Relaxed structures: Y2GeSiO7

One point defect at a time was put into Y2GeSiO7: Si vacancy; Ge-on-Si antisite; Si-on-Ge antisite. The perfect cell has 55 atoms. Its lattice was held, and the atoms relaxed.

A neutral Si vacancy in Y2GeSiO7 (Cm), 55-atom cell, spin-polarized, relaxed in PBEsol:
54
Lattice="0 9.0436 0 7.96 0 -4.67 -1.3668 -4.5218 -9.4901" pbc="T T T"
Ge 4.279 0 -12.248
O 5.999 4.522 -11.865
Si 4.42 4.522 -11.414
O 5.058 0 -10.7
O 1.597 4.522 -10.705
O 4.142 -3.171 -10.51
O 0.688 -1.341 -10.535
O 0.688 1.341 -10.535
O 4.142 3.171 -10.51
Y 2.127 -2.72 -9.488
Y -1.323 -1.748 -9.488
Y -1.323 1.748 -9.488
Y 2.127 2.72 -9.488
Y 5.53 -1.736 -9.418
Y 5.53 1.736 -9.418
O 0.153 -3.091 -8.454
O 3.516 -1.396 -8.472
O 3.516 1.396 -8.472
O 0.153 3.091 -8.454
O 6.877 3.107 -8.377
O 6.877 5.937 -8.377
O 3.065 4.522 -8.317
O -0.897 0 -8.095
O 6.001 0 -8.033
Ge 3.194 0 -7.46
Ge -0.239 4.522 -7.518
Ge 6.466 4.522 -7.416
O 1.494 0 -7.052
O 4.763 4.522 -6.839
Si -0.091 0 -6.661
Si 6.883 0 -6.65
O 4.111 0 -5.984
O 0.586 4.522 -5.989
O 7.398 4.522 -5.922
O -0.401 -1.352 -5.771
O -0.401 1.352 -5.771
O 2.882 2.647 -5.799
O 2.882 6.396 -5.799
O 6.643 1.344 -5.73
O 6.643 7.699 -5.73
Y 4.569 1.76 -4.743
Y 0.986 2.763 -4.69
Y 0.986 6.28 -4.69
Y 4.569 7.283 -4.743
O 2.534 1.486 -3.67
O 5.987 3.067 -3.666
O 5.987 5.977 -3.666
O 2.534 7.557 -3.67
O 4.937 0 -3.324
O 1.487 4.522 -3.347
Ge 2.216 0 -2.789
O 0.476 0 -2.513
O 3.922 4.522 -2.396
Si 2.345 4.522 -1.959

A neutral Ge-on-Si antisite in Y2GeSiO7 (Cm), 55-atom cell, relaxed in PBEsol:
55
Lattice="0 9.0436 0 7.96 0 -4.67 -1.3668 -4.5218 -9.4901" pbc="T T T"
Ge 4.261 0 -12.2
O 6.062 4.522 -11.694
Si 4.46 4.522 -11.353
O 5.067 0 -10.66
O 1.579 4.522 -10.734
O 4.139 -3.163 -10.481
O 0.643 -1.347 -10.538
O 0.643 1.347 -10.538
O 4.139 3.163 -10.481
Y 2.081 -2.745 -9.515
Y 2.081 2.745 -9.515
Y 5.555 -1.77 -9.407
Y 5.555 1.77 -9.407
O 0.055 -3.065 -8.475
O 0.055 3.065 -8.475
O 3.511 -1.451 -8.429
O 3.511 1.451 -8.429
O 7.062 3.05 -8.407
O 7.062 5.993 -8.407
O 2.397 4.522 -8.171
O -0.923 0 -8.095
O 5.949 0 -8.018
Ge 3.211 0 -7.491
Ge -0.207 4.522 -7.54
O 4.962 4.522 -7.452
Ge 6.719 4.522 -7.522
O 1.5 0 -7.079
Si -0.09 0 -6.68
Ge 3.364 4.522 -6.712
Si 6.82 0 -6.628
O 0.66 4.522 -6.021
O 4.024 0 -5.949
O 7.393 4.522 -5.922
O -0.372 -1.351 -5.782
O -0.372 1.351 -5.782
O 6.563 1.348 -5.717
O 3.144 3.086 -5.727
O 3.144 5.957 -5.727
O 6.563 7.696 -5.717
Y 1.075 2.743 -4.752
Y 1.075 6.3 -4.752
Y 4.541 1.726 -4.663
Y 7.957 2.776 -4.671
Y 7.957 6.267 -4.671
Y 4.541 7.317 -4.663
O 2.505 1.447 -3.688
O 2.505 7.597 -3.688
O 5.948 3.079 -3.646
O 5.948 5.965 -3.646
O 1.496 4.522 -3.36
O 5.01 0 -3.285
Ge 2.141 0 -2.778
O 0.422 0 -2.448
O 3.914 4.522 -2.306
Si 2.317 4.522 -1.944

A neutral Si-on-Ge antisite in Y2GeSiO7 (Cm), 55-atom cell, relaxed in PBEsol:
55
Lattice="0 9.0436 0 7.96 0 -4.67 -1.3668 -4.5218 -9.4901" pbc="T T T"
Ge 4.25 0 -12.232
O 6.056 4.522 -11.857
Si 4.464 4.522 -11.406
O 5.05 0 -10.686
O 1.607 4.522 -10.747
O 4.173 -3.177 -10.498
O 0.692 -1.353 -10.503
O 0.692 1.353 -10.503
O 4.173 3.177 -10.498
Y 2.093 -2.791 -9.457
Y -1.343 -1.773 -9.469
Y -1.343 1.773 -9.469
Y 2.093 2.791 -9.457
Y 5.557 -1.755 -9.428
Y 5.557 1.755 -9.428
O 0.048 -3.176 -8.426
O 3.523 -1.451 -8.439
O 3.523 1.451 -8.439
O 7.002 3.08 -8.411
O 0.048 3.176 -8.426
O 7.002 5.963 -8.411
O -0.92 0 -8.091
O 2.602 4.522 -8.094
O 5.979 0 -8.027
Ge 3.212 0 -7.508
Si -0.295 4.522 -7.542
Ge 6.706 4.522 -7.459
O 1.5 0 -7.104
O 4.999 4.522 -7.029
Si -0.082 0 -6.681
Si 3.406 4.522 -6.666
Si 6.829 0 -6.62
O 0.496 4.522 -6.108
O 4.021 0 -5.966
O 7.511 4.522 -5.915
O -0.366 -1.35 -5.784
O -0.366 1.35 -5.784
O 3.094 3.175 -5.77
O 3.094 5.869 -5.77
O 6.556 1.354 -5.72
O 6.556 7.689 -5.72
Y 1.048 2.788 -4.783
Y 1.048 6.256 -4.783
Y 4.512 1.757 -4.706
Y 4.512 7.286 -4.706
O 2.47 1.448 -3.73
O 5.952 3.074 -3.67
O 5.952 5.97 -3.67
O 2.47 7.595 -3.73
O 4.972 0 -3.317
O 1.473 4.522 -3.342
Ge 2.152 0 -2.796
O 0.448 0 -2.38
O 3.895 4.522 -2.385
Si 2.319 4.522 -1.927
